Relaxed structures: MgF2

In MgF2, one Mg atom in 8 was replaced by Ca, Ag or Bi. All runs used one cell of 24 atoms, in which the atoms and the lattice relaxed.

Ca substituting for Mg in MgF2 (P42/mnm), 1 in 8, relaxed in HSE06:
{"group": "Immm", "cell": {"a": 6.635, "b": 6.72, "c": 12.461}, "sites": [["Ca", "2a", 0, 0, 0], ["F", "4g", 0, 0.3207, 0], ["F", "4h", 0, 0.3084, 0.5], ["F", "8l", 0, 0.3028, 0.248], ["F", "8m", 0.1948, 0, 0.3777], ["F", "8m", 0.206, 0, 0.1404], ["Mg", "2c", 0, 0, 0.5], ["Mg", "4i", 0, 0, 0.256], ["Mg", "4j", 0, 0.5, 0.1266], ["Mg", "4j", 0, 0.5, 0.3712]]}

Ca substituting for Mg in MgF2 (P42/mnm), 1 in 8, relaxed in PBEsol:
{"group": "Immm", "cell": {"a": 6.629, "b": 6.704, "c": 12.479}, "sites": [["Ca", "2a", 0, 0, 0], ["F", "4g", 0, 0.32, 0], ["F", "4h", 0, 0.308, 0.5], ["F", "8l", 0, 0.3026, 0.2483], ["F", "8m", 0.1952, 0, 0.3776], ["F", "8m", 0.2053, 0, 0.1397], ["Mg", "2c", 0, 0, 0.5], ["Mg", "4i", 0, 0, 0.2558], ["Mg", "4j", 0, 0.5, 0.1268], ["Mg", "4j", 0, 0.5, 0.3716]]}

Ca substituting for Mg in MgF2 (P42/mnm), 1 in 8, relaxed in r2SCAN:
{"group": "Immm", "cell": {"a": 6.608, "b": 6.688, "c": 12.431}, "sites": [["Ca", "2a", 0, 0, 0], ["F", "4g", 0, 0.3206, 0], ["F", "4h", 0, 0.3077, 0.5], ["F", "8l", 0, 0.3021, 0.2482], ["F", "8m", 0.1956, 0, 0.3777], ["F", "8m", 0.2062, 0, 0.1406], ["Mg", "2c", 0, 0, 0.5], ["Mg", "4i", 0, 0, 0.2561], ["Mg", "4j", 0, 0.5, 0.1268], ["Mg", "4j", 0, 0.5, 0.3714]]}

Ag substituting for Mg in MgF2 (P42/mnm), 1 in 8, spin-polarized, relaxed in HSE06:
{"group": "Immm", "cell": {"a": 6.599, "b": 6.622, "c": 12.54}, "sites": [["Ag", "2a", 0, 0, 0], ["F", "4e", 0.1877, 0.5, 0.5], ["F", "4f", 0.1933, 0.5, 0], ["F", "8l", 0, 0.1966, 0.3782], ["F", "8l", 0, 0.2069, 0.1421], ["F", "8m", 0.1974, 0.5, 0.251], ["Mg", "2c", 0, 0, 0.5], ["Mg", "4i", 0, 0, 0.2555], ["Mg", "4j", 0, 0.5, 0.127], ["Mg", "4j", 0, 0.5, 0.3705]]}

Ag substituting for Mg in MgF2 (P42/mnm), 1 in 8, spin-polarized, relaxed in PBEsol:
{"group": "Immm", "cell": {"a": 6.588, "b": 6.619, "c": 12.565}, "sites": [["Ag", "2a", 0, 0, 0], ["F", "4e", 0.1866, 0.5, 0.5], ["F", "4f", 0.1937, 0.5, 0], ["F", "8l", 0, 0.1968, 0.3781], ["F", "8l", 0, 0.2066, 0.1421], ["F", "8m", 0.1974, 0.5, 0.2503], ["Mg", "2c", 0, 0, 0.5], ["Mg", "4i", 0, 0, 0.2555], ["Mg", "4j", 0, 0.5, 0.1262], ["Mg", "4j", 0, 0.5, 0.3699]]}

Ag substituting for Mg in MgF2 (P42/mnm), 1 in 8, spin-polarized, relaxed in r2SCAN:
{"group": "Immm", "cell": {"a": 6.574, "b": 6.596, "c": 12.509}, "sites": [["Ag", "2a", 0, 0, 0], ["F", "4e", 0.1863, 0.5, 0.5], ["F", "4f", 0.1938, 0.5, 0], ["F", "8l", 0, 0.1971, 0.3782], ["F", "8l", 0, 0.2071, 0.1425], ["F", "8m", 0.1979, 0.5, 0.2506], ["Mg", "2c", 0, 0, 0.5], ["Mg", "4i", 0, 0, 0.2557], ["Mg", "4j", 0, 0.5, 0.1267], ["Mg", "4j", 0, 0.5, 0.3702]]}

Bi substituting for Mg in MgF2 (P42/mnm), 1 in 8, spin-polarized, relaxed in HSE06:
{"group": "Immm", "cell": {"a": 6.624, "b": 6.807, "c": 12.832}, "sites": [["Bi", "2a", 0, 0, 0], ["F", "4g", 0, 0.3291, 0], ["F", "4h", 0, 0.3083, 0.5], ["F", "8l", 0, 0.3036, 0.2488], ["F", "8m", 0.1956, 0, 0.3812], ["F", "8m", 0.2063, 0, 0.1567], ["Mg", "2c", 0, 0, 0.5], ["Mg", "4i", 0, 0, 0.2638], ["Mg", "4j", 0, 0.5, 0.1311], ["Mg", "4j", 0, 0.5, 0.3714]]}

Bi substituting for Mg in MgF2 (P42/mnm), 1 in 8, spin-polarized, relaxed in PBEsol:
{"group": "Immm", "cell": {"a": 6.619, "b": 6.787, "c": 12.846}, "sites": [["Bi", "2a", 0, 0, 0], ["F", "4g", 0, 0.3296, 0], ["F", "4h", 0, 0.3073, 0.5], ["F", "8l", 0, 0.3033, 0.2496], ["F", "8m", 0.1962, 0, 0.381], ["F", "8m", 0.2057, 0, 0.1558], ["Mg", "2c", 0, 0, 0.5], ["Mg", "4i", 0, 0, 0.2638], ["Mg", "4j", 0, 0.5, 0.1316], ["Mg", "4j", 0, 0.5, 0.3726]]}

Bi substituting for Mg in MgF2 (P42/mnm), 1 in 8, spin-polarized, relaxed in r2SCAN:
{"group": "Immm", "cell": {"a": 6.599, "b": 6.773, "c": 12.806}, "sites": [["Bi", "2a", 0, 0, 0], ["F", "4g", 0, 0.3299, 0], ["F", "4h", 0, 0.3074, 0.5], ["F", "8l", 0, 0.3027, 0.2492], ["F", "8m", 0.1964, 0, 0.3812], ["F", "8m", 0.2067, 0, 0.1571], ["Mg", "2c", 0, 0, 0.5], ["Mg", "4i", 0, 0, 0.2642], ["Mg", "4j", 0, 0.5, 0.1314], ["Mg", "4j", 0, 0.5, 0.3719]]}
